Orthorhombic In6As5Sb from first principles

In6As5Sb was built from Ga6As5Sb (Pmm2; itself made from GaAs by substitution) by replacing Ga by In.

Structure relaxed by r2SCAN in our DFT code. Relaxed separately: PBEsol (our DFT code).

Computing times, on virtual CPUs of a shared AMD EPYC server
Method | k-points | One run
r2SCAN (our DFT code) | 6×2×4 | 1.7 min on 1 CPU
PBEsol (our DFT code) | 6×2×4 | 81 s on 1 CPU
LAK (VASP) | 6×2×4 | not given
TASK (GPAW) | 6×2×4 | not given
B3PW91 (VASP) | 3×1×2 | not given
One run is the wall time to compute the 12-atom cell from scratch, at fixed geometry with those k-points, plus any analysis of its bands, orbitals and charges, which differs between methods.

For the thermal conductivity, force constants were fitted to randomly displaced supercells, with k-meshes of their own, for the phonons' Boltzmann equation with three-phonon, four-phonon and isotope scattering. The crystal is perfect, ordered and at its 0 K volume, and conduction and scattering by electrons are left out. With r2SCAN or PBEsol, half of about 90 measured crystals came within a fifth and nine in ten within a factor of 2, not counting the softest and most anharmonic, for which no value is given. Where a gap was too narrow for Born charges, long-range dipole forces are left out, which in tests changed a value by up to about 10%. A random alloy can conduct several times less than an ordered one, and tens of times less if its masses differ widely. A learned potential lacks long-range dipole forces, and is typically 10 to 25% from DFT.

The crystal is orthorhombic (Pmm2). Its primitive cell in JSON:
{"lattice_angstrom": [[4.371, 0.0, 0.0], [0.0, 13.1466, 0.0], [0.0, 0.0, 6.1772]], "species": ["In", "In", "In", "In", "In", "In", "As", "As", "As", "As", "As", "Sb"], "fractional": [[0.0, 0.8359, 0.9949], [0.0, 0.1641, 0.9949], [0.5, 0.3226, 0.4949], [0.0, 0.5, 0.0292], [0.5, 0.6774, 0.4949], [0.5, 0.0, 0.4942], [0.0, 0.327, 0.2505], [0.0, 0.673, 0.2505], [0.5, 0.8383, 0.7497], [0.0, 0.0, 0.2476], [0.5, 0.1617, 0.7497], [0.5, 0.5, 0.749]]}

Property | Method and value
Formation energy (eV/atom) | r2SCAN gives −0.355, PBEsol gives −0.164
Volume per atom (Å³) | r2SCAN gives 29.58, PBEsol gives 29.22
Mean lattice thermal conductivity at 300 K (W/(m K)) | r2SCAN gives 14.2, PBEsol gives 11.6
Bulk modulus (GPa) | PBEsol gives 53

It has no band gap in r2SCAN. TASK in the program GPAW disagrees on the band gap, giving 0.27 eV.

At 0 K, r2SCAN finds no imaginary vibration at the zone centre.